Relaxed structures: Hf3FeRh2

Biaxial strain was applied to Hf3FeRh2 in the (001) plane. Positive strain is tensile. The atoms and the rest of the lattice relaxed, so that the only stress is the imposed one.

Hf3FeRh2 (P4/mmm), spin-polarized, relaxed in PBEsol (GPAW):
{"group": "P4/mmm", "cell": {"a": 3.124, "c": 10.019}, "sites": [["Fe", "1d", 0.5, 0.5, 0.5], ["Hf", "1a", 0, 0, 0], ["Hf", "2g", 0, 0, 0.3454], ["Rh", "2h", 0.5, 0.5, 0.1723]]}

Hf3FeRh2 (P4/mmm), -1.2% biaxial strain in the (001) plane, spin-polarized, relaxed in r2SCAN (VASP):
{"group": "P4/mmm", "cell": {"a": 3.178, "c": 9.774}, "sites": [["Fe", "1d", 0.5, 0.5, 0.5], ["Hf", "1a", 0, 0, 0], ["Hf", "2g", 0, 0, 0.3423], ["Rh", "2h", 0.5, 0.5, 0.1653]]}

Hf3FeRh2 (P4/mmm), -1.2% biaxial strain in the (001) plane, spin-polarized, relaxed in PBEsol (GPAW):
{"group": "P4/mmm", "cell": {"a": 3.086, "c": 10.174}, "sites": [["Fe", "1d", 0.5, 0.5, 0.5], ["Hf", "1a", 0, 0, 0], ["Hf", "2g", 0, 0, 0.3455], ["Rh", "2h", 0.5, 0.5, 0.1746]]}

Hf3FeRh2 (P4/mmm), +1.2% biaxial strain in the (001) plane, spin-polarized, relaxed in r2SCAN (VASP):
{"group": "P4/mmm", "cell": {"a": 3.255, "c": 9.488}, "sites": [["Fe", "1d", 0.5, 0.5, 0.5], ["Hf", "1a", 0, 0, 0], ["Hf", "2g", 0, 0, 0.3405], ["Rh", "2h", 0.5, 0.5, 0.1647]]}

Hf3FeRh2 (P4/mmm), +1.2% biaxial strain in the (001) plane, spin-polarized, relaxed in PBEsol (GPAW):
{"group": "P4/mmm", "cell": {"a": 3.161, "c": 9.819}, "sites": [["Fe", "1d", 0.5, 0.5, 0.5], ["Hf", "1a", 0, 0, 0], ["Hf", "2g", 0, 0, 0.3441], ["Rh", "2h", 0.5, 0.5, 0.1695]]}

Hf3FeRh2 (P4/mmm), +2.4% biaxial strain in the (001) plane, spin-polarized, relaxed in r2SCAN (VASP):
{"group": "P4/mmm", "cell": {"a": 3.294, "c": 9.386}, "sites": [["Fe", "1d", 0.5, 0.5, 0.5], ["Hf", "1a", 0, 0, 0], ["Hf", "2g", 0, 0, 0.3399], ["Rh", "2h", 0.5, 0.5, 0.1645]]}

Hf3FeRh2 (P4/mmm), +2.4% biaxial strain in the (001) plane, spin-polarized, relaxed in PBEsol (GPAW):
{"group": "P4/mmm", "cell": {"a": 3.198, "c": 9.589}, "sites": [["Fe", "1d", 0.5, 0.5, 0.5], ["Hf", "1a", 0, 0, 0], ["Hf", "2g", 0, 0, 0.3419], ["Rh", "2h", 0.5, 0.5, 0.1677]]}

Hf3FeRh2 (P4/mmm), +2.4% biaxial strain in the (001) plane, other dimensions held, spin-polarized, relaxed in r2SCAN (VASP):
{"group": "P4/mmm", "cell": {"a": 3.294, "c": 9.661}, "sites": [["Fe", "1d", 0.5, 0.5, 0.5], ["Hf", "1a", 0, 0, 0], ["Hf", "2g", 0, 0, 0.3405], ["Rh", "2h", 0.5, 0.5, 0.1632]]}

Hf3FeRh2 (P4/mmm), +2.4% biaxial strain in the (001) plane, other dimensions held, spin-polarized, relaxed in PBEsol (GPAW):
{"group": "P4/mmm", "cell": {"a": 3.198, "c": 10.026}, "sites": [["Fe", "1d", 0.5, 0.5, 0.5], ["Hf", "1a", 0, 0, 0], ["Hf", "2g", 0, 0, 0.3443], ["Rh", "2h", 0.5, 0.5, 0.1687]]}
